Tetragonal Mn5MoSi2 from first principles

Mn5MoSi2 was derived from V5MoSi2 (P-4m2) by replacing V by Mn.

Method
PBEsol: plane-wave DFT (GPAW), gave the structure
PET-OMat-S: machine-learned potential, relaxed for itself

Computing times, on virtual CPUs of a shared Intel Xeon server
Method | k-points | One run
PBEsol (GPAW) | 8×8×8 | 3.5 min on 8 CPUs
r2SCAN (VASP) | 8×8×8 | not given
RPA@r2SCAN (VASP) | n/a | not given
PET-OMat-S | n/a | under 1 s on 1 CPU
One run is the wall time to compute the 8-atom cell from scratch, at fixed geometry with those k-points, plus any analysis of its bands, orbitals and charges, which differs between methods. The RPA's time for a cell covers about twenty starts of its program, on the primitive cell and several k-meshes, which count as one run.

The formation energy's elemental references include antiferromagnetic fcc Mn. Optical values are for the mean permittivity over polarisations, from direct transitions, broadened by 0.1 eV or more, and lack excitons, local fields and phonons. They have a k-mesh of their own (12×12×12), which can leave them a few per cent off. Free electrons have Gaussian fillings of 0.2 eV here, and an assumed damping of 0.1 eV. In tests on known metals, the reflectance of orange or red light was typically 5 points off, but up to 30 in coloured ones such as copper and gold. In tests on known crystals, the index and extinction at 193 nm were typically 0.1 off, and at times 0.6. The density of states is a broadened average over interpolated bands, and can be 20% or more from the value at the Fermi level itself. The spins were started parallel, and another order may lie lower.

Properties
Property | Method and value
Formation energy (eV/atom) | PBEsol gives −0.286, PET-OMat-S gives −0.285
Volume per atom (Å³) | PBEsol gives 11.36, PET-OMat-S gives 11.67
Reflectance at 589 nm (%) | PBEsol gives 56.1
Refractive index at 589 nm | PBEsol gives 3.84
Extinction coefficient at 193 nm | PBEsol gives 2.08
Bulk modulus (GPa) | PET-OMat-S gives 210
Density of states at E_F (states/eV per atom) | PBEsol gives 1.15

It has no band gap in PBEsol, and the states at the Fermi level are mainly Mn d.

Stability
At 0 K, PET-OMat-S finds no imaginary vibration in a supercell of 64 atoms. The RPA's numerical error is about 5 meV per atom in a crystal with a clear gap and 15 in one without, or at times three times that, so it doesn't resolve smaller differences. Its formation energies count from magnetic elements whose own energies can be 0.1 to 0.2 eV per atom off. In RPA@r2SCAN (VASP), at the PBEsol geometry and so with some strain energy, this crystal's formation energy from the elements is −0.192 eV/atom.

Structure
The crystal is tetragonal (P-4m2). Its primitive cell in extended XYZ format, in Å:
8
Lattice="4.4557 0 0 0 4.4557 0 0 0 4.5772" pbc="T T T"
Si 0 2.228 3.557
Si 2.228 0 1.02
Mn 0 0 0
Mn 1.163 2.228 1.186
Mn 2.228 3.293 3.391
Mn 3.293 2.228 1.186
Mn 2.228 1.163 3.391
Mo 0 0 2.289